Computed properties of Au4CuAg4 (I-42m)

Au4CuAg4 was modelled from Au4CuIn4 (I-42m) by replacing In by Ag.

Method
The geometry is from PBEsol (our DFT code, 420 eV cutoff) under symmetry constraints. Values from the hybrid HSE06 (our DFT code), the machine-learned potential MACE-MPA-0 and r2SCAN (GPAW) follow a separate relaxation.

Computing times, on virtual CPUs of a shared AMD EPYC server
Method | k-points | One run
PBEsol (our DFT code) | 8×8×8 | 1.7 min on 1 CPU
r2SCAN (GPAW) | 8×8×8 | not given
HSE06 (our DFT code) | 8×8×8 | 3.5 min on 16 CPUs
HSEsol (our DFT code) | 8×8×8 | 3.1 min on 16 CPUs
MACE-MPA-0 | n/a | under 1 s on 1 CPU
One run is the wall time to compute the 9-atom cell from scratch, at fixed geometry with those k-points, plus any analysis of its bands, orbitals and charges, which differs between methods.

A machine-learned potential finds that this structure, once disturbed, distorts and gains at least 96 meV per atom. HSE06 tends to make a metal's bands too wide and its moments too large, so a GGA is often nearer to measurement. The density of states is a broadened average over interpolated bands, and can be 20% or more from the value at the Fermi level itself.

Structure
data_Au4CuAg4
_symmetry_space_group_name_H-M 'I-42m'
_symmetry_Int_Tables_number 121
_cell_length_a 5.073
_cell_length_b 5.073
_cell_length_c 12.134
_cell_angle_alpha 90
_cell_angle_beta 90
_cell_angle_gamma 90
loop_
_atom_site_label
_atom_site_fract_x
_atom_site_fract_y
_atom_site_fract_z
Cu1 0 0 0
Ag1 0.3011 0.3011 0.3147
Au1 0.3091 0.3091 0.0866

Properties
Formation energy (eV/atom): PBEsol gives 0.104, HSE06 gives 0.078, MACE-MPA-0 gives 0.070, r2SCAN gives 0.059
Volume per atom (Å³): PBEsol gives 17.34, HSE06 gives 18.25, MACE-MPA-0 gives 18.66, r2SCAN gives 18.14
Density of states at E_F (states/eV per atom): PBEsol gives 0.27, HSE06 gives 0.22, r2SCAN gives 0.25

It has no band gap in PBEsol. It has none in HSE06 or HSEsol either.

Stability
At 0 K, PBEsol finds a vibration that is very soft or unstable. In PBEsol it is unstable against its elements.